Relaxed structures: LaYO3

A uniaxial stress strained LaYO3 along [1-100]. Positive strain is tensile. The atoms and the rest of the lattice relaxed, so that the only stress is the imposed one.

LaYO3 (P3m1), -1.2% uniaxial strain along [1-100], relaxed in PBE (VASP):
{"group": "Cm", "cell": {"a": 6.524, "b": 3.852, "c": 6.058, "beta": 90.88}, "sites": [["La", "2a", 0.3299, 0, 0.2318], ["O", "2a", 0.1685, 0.5, 0.3675], ["O", "2a", 0.334, 0, 0.6643], ["O", "2a", 0.4947, 0.5, 0], ["Y", "2a", 0.1728, 0.5, 0.7364]]}

LaYO3 (P3m1), +1.2% uniaxial strain along [1-100], relaxed in PBE (VASP):
{"group": "Cm", "cell": {"a": 6.682, "b": 3.773, "c": 6.046, "beta": 90.86}, "sites": [["La", "2a", 0.1634, 0.5, 0.2318], ["O", "2a", 0.1675, 0.5, 0.6645], ["O", "2a", 0.335, 0, 0.3672], ["O", "2a", 0.4946, 0.5, 0], ["Y", "2a", 0.3395, 0, 0.7364]]}

LaYO3 (P3m1), +2.4% uniaxial strain along [1-100], relaxed in PBE (VASP):
{"group": "Cm", "cell": {"a": 6.762, "b": 3.737, "c": 6.046, "beta": 91.65}, "sites": [["La", "2a", 0.1604, 0.5, 0.2324], ["O", "2a", 0.1681, 0.5, 0.6642], ["O", "2a", 0.3365, 0, 0.367], ["O", "2a", 0.4898, 0.5, 0.0002], ["Y", "2a", 0.3451, 0, 0.7362]]}

LaYO3 (P3m1), +2.4% uniaxial strain along [1-100], other dimensions held, relaxed in PBE (VASP):
{"group": "Cm", "cell": {"a": 6.761, "b": 3.812, "c": 6.047, "beta": 90.0}, "sites": [["La", "2a", 0.1646, 0.5, 0.2316], ["O", "2a", 0.167, 0.5, 0.6655], ["O", "2a", 0.335, 0, 0.3665], ["O", "2a", 0.4957, 0.5, 0.0021], ["Y", "2a", 0.3378, 0, 0.7344]]}
